Relaxed structures: Cs2VF4

In Cs2VF4, every V atom was replaced by Nb or Ta. Each began in the structure of Cs2VF4, and the atoms and the lattice relaxed within its symmetry.

Cs2VF4 (I4/mmm), spin-polarized, relaxed in r2SCAN+D3(BJ) (our DFT code):
{"group": "I4/mmm", "cell": {"a": 4.237, "c": 14.649}, "sites": [["Cs", "4e", 0, 0, 0.3505], ["F", "4c", 0, 0.5, 0], ["F", "4e", 0, 0, 0.1415], ["V", "2a", 0, 0, 0]]}

Cs2VF4 (started in I4/mmm), spin-polarized, relaxed in SCAN+rVV10 (VASP):
{"group": "Fmmm", "cell": {"a": 5.969, "b": 5.976, "c": 14.659}, "sites": [["Cs", "8i", 0, 0, 0.3503], ["F", "8e", 0.25, 0.25, 0], ["F", "8i", 0, 0, 0.1415], ["V", "4a", 0, 0, 0]]}

Cs2VF4 (I4/mmm), spin-polarized, relaxed in HSE12 (our DFT code):
{"group": "I4/mmm", "cell": {"a": 4.272, "c": 14.881}, "sites": [["Cs", "4e", 0, 0, 0.3523], ["F", "4c", 0, 0.5, 0], ["F", "4e", 0, 0, 0.1398], ["V", "2a", 0, 0, 0]]}

Cs2VF4 (started in I4/mmm), spin-polarized, relaxed in LDA (SIESTA):
{"group": "Fmmm", "cell": {"a": 5.837, "b": 5.84, "c": 14.194}, "sites": [["Cs", "8i", 0, 0, 0.351], ["F", "8e", 0.25, 0.25, 0], ["F", "8i", 0, 0, 0.1434], ["V", "4a", 0, 0, 0]]}

Cs2NbF4 (I4/mmm), relaxed in r2SCAN+D3(BJ) (our DFT code):
{"group": "I4/mmm", "cell": {"a": 4.322, "c": 14.773}, "sites": [["Cs", "4e", 0, 0, 0.3518], ["F", "4c", 0, 0.5, 0], ["F", "4e", 0, 0, 0.1493], ["Nb", "2a", 0, 0, 0]]}

Cs2TaF4 (started in Fmmm), unstable to distortion according to a learned potential, relaxed in PBEsol (our DFT code) (doubtful: it relaxed to a cell whose proportions differ from the given one's by over 8%):
{"group": "I4/mmm", "cell": {"a": 4.284, "c": 14.935}, "sites": [["Cs", "4e", 0, 0, 0.3525], ["F", "4c", 0, 0.5, 0], ["F", "4e", 0, 0, 0.1445], ["Ta", "2a", 0, 0, 0]]}

Cs2TaF4 (Fmmm), unstable to distortion according to a learned potential, relaxed in r2SCAN+D3(BJ) (our DFT code):
{"group": "Fmmm", "cell": {"a": 6.084, "b": 6.087, "c": 14.817}, "sites": [["Cs", "8i", 0, 0, 0.3512], ["F", "8e", 0.25, 0.25, 0], ["F", "8i", 0, 0, 0.1469], ["Ta", "4a", 0, 0, 0]]}

Cs2TaF4 (Fmmm), unstable to distortion according to a learned potential, relaxed in SCAN+rVV10 (VASP):
{"group": "Fmmm", "cell": {"a": 6.057, "b": 6.065, "c": 14.795}, "sites": [["Cs", "8i", 0, 0, 0.3504], ["F", "8e", 0.25, 0.25, 0], ["F", "8i", 0, 0, 0.147], ["Ta", "4a", 0, 0, 0]]}

Cs2TaF4 (Fmmm), unstable to distortion according to a learned potential, relaxed in LDA (SIESTA):
{"group": "Fmmm", "cell": {"a": 5.954, "b": 5.968, "c": 14.377}, "sites": [["Cs", "8i", 0, 0, 0.3509], ["F", "8e", 0.25, 0.25, 0], ["F", "8i", 0, 0, 0.1489], ["Ta", "4a", 0, 0, 0]]}

Cs2NbF4 (I4/mmm), held on the lattice of Cs2VF4, relaxed in r2SCAN (our DFT code):
{"group": "I4/mmm", "cell": {"a": 4.254, "c": 14.754}, "sites": [["Cs", "4e", 0, 0, 0.3505], ["F", "4c", 0, 0.5, 0], ["F", "4e", 0, 0, 0.15], ["Nb", "2a", 0, 0, 0]]}

Cs2NbF4 (I4/mmm), held on the lattice of Cs2VF4, relaxed in PBEsol (our DFT code):
{"group": "I4/mmm", "cell": {"a": 4.213, "c": 14.616}, "sites": [["Cs", "4e", 0, 0, 0.3513], ["F", "4c", 0, 0.5, 0], ["F", "4e", 0, 0, 0.1502], ["Nb", "2a", 0, 0, 0]]}

Cs2NbF4 (I4/mmm), held on the lattice of Cs2VF4, relaxed in r2SCAN+D3(BJ) (our DFT code):
{"group": "I4/mmm", "cell": {"a": 4.237, "c": 14.649}, "sites": [["Cs", "4e", 0, 0, 0.35], ["F", "4c", 0, 0.5, 0], ["F", "4e", 0, 0, 0.1507], ["Nb", "2a", 0, 0, 0]]}

Cs2NbF4 (I4/mmm), held on the lattice of Cs2VF4, relaxed in HSE06 (our DFT code):
{"group": "I4/mmm", "cell": {"a": 4.282, "c": 14.941}, "sites": [["Cs", "4e", 0, 0, 0.3514], ["F", "4c", 0, 0.5, 0], ["F", "4e", 0, 0, 0.1481], ["Nb", "2a", 0, 0, 0]]}
